Crystal record: BePb3S2Se2 (R3m)

This crystal was derived from BeCd3S2Se2 (R3m; itself made from BeZn3S4 by substitution) by replacing Cd by Pb.

We optimised the atoms and lattice with plane-wave r2SCAN in VASP, keeping the symmetry. We then ran the hybrid HSE06 (VASP) on the result. For comparison we relaxed it with PBEsol (VASP).

Computing times, on virtual CPUs of a shared Intel Xeon server
Method | k-points | One run
r2SCAN (VASP) | 7×7×7 | 3.4 min on 2 CPUs
PBEsol (VASP) | 7×7×7 | 3.2 min on 1 CPU
r2SCAN+rVV10 (VASP) | 7×7×7 | 21 min on 2 CPUs
OFR2 (VASP) | 7×7×7 | 2.2 min on 2 CPUs
PBE0 (VASP) | 4×4×4 | 6.8 min on 16 CPUs
HSE06 (VASP) | 4×4×4 | 7.6 min on 16 CPUs
One run is the wall time to compute the 8-atom cell from scratch, at fixed geometry with those k-points, plus any analysis of its bands, orbitals and charges, which differs between methods.

The cell's proportions changed by 41% as it relaxed. A machine-learned potential finds that this structure, once disturbed, distorts and gains at least 149 meV per atom. Spin-orbit coupling is left out of the properties listed below, though the crystal holds Pb. The formation energy's elemental references include the S8 molecule.

The crystal is trigonal (R3m). Its primitive cell in extended XYZ format, in Å:
8
Lattice="1.9167 3.3198 0 -1.9167 3.3198 0 0 -2.2132 18.7927" pbc="T T T"
Be 0 4.426 4.639
S 0 4.426 15.628
S 0 2.213 4.963
Se 0 0 10.408
Se 0 4.426 2.122
Pb 0 0 0.465
Pb 0 0 14.116
Pb 0 2.213 8.737

Be has 3 S at 2.24 and 1 Se at 2.52 Å.

At 0 K, the machine-learned potential PET-OMAD-S finds a vibration that is very soft or unstable.

Band gap (eV): r2SCAN gives 1.14, HSE06 gives 1.45, PBEsol gives 0.55
Formation energy (eV/atom): r2SCAN gives −0.512, PBEsol gives −0.366
Volume per atom (Å³): r2SCAN gives 29.89, PBEsol gives 28.36
Harmonic-mean electron mass (m_e): r2SCAN gives 0.803, PBEsol gives 0.579
Harmonic-mean hole mass (m_e): r2SCAN gives 0.67, PBEsol gives 0.57

In r2SCAN the gap is indirect; the valence edge is mainly S p and Se p; the conduction edge is mainly Pb p and Se p. PBE0 typically makes a semiconductor's gap 0.5 eV too wide. The hybrid PBE0 in the program VASP disagrees on the band gap, giving 2.06 eV.